Relaxed structures: In2Al3P2As3

In In2Al3P2As3, every P atom was replaced by N or Sb. Each began in the structure of In2Al3P2As3, and the atoms and the lattice relaxed within its symmetry.

In2Al3P2As3 (R3m), relaxed in r2SCAN (VASP):
{"group": "R3m", "cell": {"a": 4.073, "c": 50.017}, "sites": [["Al", "3a", 0, 0, 0.0006], ["Al", "3a", 0, 0, 0.6023], ["Al", "3a", 0, 0, 0.7979], ["As", "3a", 0, 0, 0.1468], ["As", "3a", 0, 0, 0.5535], ["As", "3a", 0, 0, 0.9514], ["In", "3a", 0, 0, 0.1995], ["In", "3a", 0, 0, 0.3991], ["P", "3a", 0, 0, 0.3479], ["P", "3a", 0, 0, 0.7508]]}

In2Al3P2As3 (R3m), relaxed in PBEsol (Quantum ESPRESSO):
{"group": "R3m", "cell": {"a": 4.067, "c": 49.896}, "sites": [["Al", "3a", 0, 0, 0.0009], ["Al", "3a", 0, 0, 0.6023], ["Al", "3a", 0, 0, 0.7978], ["As", "3a", 0, 0, 0.1468], ["As", "3a", 0, 0, 0.5534], ["As", "3a", 0, 0, 0.9515], ["In", "3a", 0, 0, 0.1994], ["In", "3a", 0, 0, 0.3991], ["P", "3a", 0, 0, 0.348], ["P", "3a", 0, 0, 0.7506]]}

In2Al3P2As3 (R3m), relaxed in optB88-vdW (CP2K):
{"group": "R3m", "cell": {"a": 4.116, "c": 50.629}, "sites": [["Al", "3a", 0, 0, 0.0008], ["Al", "3a", 0, 0, 0.6025], ["Al", "3a", 0, 0, 0.7977], ["As", "3a", 0, 0, 0.1465], ["As", "3a", 0, 0, 0.5538], ["As", "3a", 0, 0, 0.9516], ["In", "3a", 0, 0, 0.1994], ["In", "3a", 0, 0, 0.399], ["P", "3a", 0, 0, 0.3478], ["P", "3a", 0, 0, 0.7509]]}

In2Al3N2As3 (R3m), unstable to distortion according to a learned potential, relaxed in PBEsol (Quantum ESPRESSO):
{"group": "R3m", "cell": {"a": 3.763, "c": 47.472}, "sites": [["Al", "3a", 0, 0, 0.2145], ["Al", "3a", 0, 0, 0.3938], ["Al", "3a", 0, 0, 0.9887], ["As", "3a", 0, 0, 0.0405], ["As", "3a", 0, 0, 0.4454], ["As", "3a", 0, 0, 0.8603], ["In", "3a", 0, 0, 0.6004], ["In", "3a", 0, 0, 0.8063], ["N", "3a", 0, 0, 0.2538], ["N", "3a", 0, 0, 0.6463]]}

In2Al3N2As3 (R3m), unstable to distortion according to a learned potential, relaxed in optB88-vdW (CP2K):
{"group": "R3m", "cell": {"a": 3.826, "c": 47.989}, "sites": [["Al", "3a", 0, 0, 0.0108], ["Al", "3a", 0, 0, 0.6065], ["Al", "3a", 0, 0, 0.7858], ["As", "3a", 0, 0, 0.1393], ["As", "3a", 0, 0, 0.5549], ["As", "3a", 0, 0, 0.959], ["In", "3a", 0, 0, 0.1939], ["In", "3a", 0, 0, 0.3995], ["N", "3a", 0, 0, 0.3534], ["N", "3a", 0, 0, 0.7468]]}

In2Al3Sb2As3 (R3m), relaxed in r2SCAN (VASP):
{"group": "R3m", "cell": {"a": 4.267, "c": 52.481}, "sites": [["Al", "3a", 0, 0, 0.5997], ["Al", "3a", 0, 0, 0.8049], ["Al", "3a", 0, 0, 0.9937], ["As", "3a", 0, 0, 0.1517], ["As", "3a", 0, 0, 0.5531], ["As", "3a", 0, 0, 0.9467], ["In", "3a", 0, 0, 0.2023], ["In", "3a", 0, 0, 0.3985], ["Sb", "3a", 0, 0, 0.345], ["Sb", "3a", 0, 0, 0.7543]]}

In2Al3Sb2As3 (R3m), relaxed in PBEsol (Quantum ESPRESSO):
{"group": "R3m", "cell": {"a": 4.255, "c": 52.289}, "sites": [["Al", "3a", 0, 0, 0.5998], ["Al", "3a", 0, 0, 0.805], ["Al", "3a", 0, 0, 0.9939], ["As", "3a", 0, 0, 0.1516], ["As", "3a", 0, 0, 0.553], ["As", "3a", 0, 0, 0.9467], ["In", "3a", 0, 0, 0.2022], ["In", "3a", 0, 0, 0.3984], ["Sb", "3a", 0, 0, 0.3451], ["Sb", "3a", 0, 0, 0.7543]]}

In2Al3Sb2As3 (R3m), relaxed in optB88-vdW (CP2K):
{"group": "R3m", "cell": {"a": 4.319, "c": 53.195}, "sites": [["Al", "3a", 0, 0, 0.5998], ["Al", "3a", 0, 0, 0.805], ["Al", "3a", 0, 0, 0.9938], ["As", "3a", 0, 0, 0.1515], ["As", "3a", 0, 0, 0.5534], ["As", "3a", 0, 0, 0.9469], ["In", "3a", 0, 0, 0.2022], ["In", "3a", 0, 0, 0.3983], ["Sb", "3a", 0, 0, 0.3447], ["Sb", "3a", 0, 0, 0.7545]]}
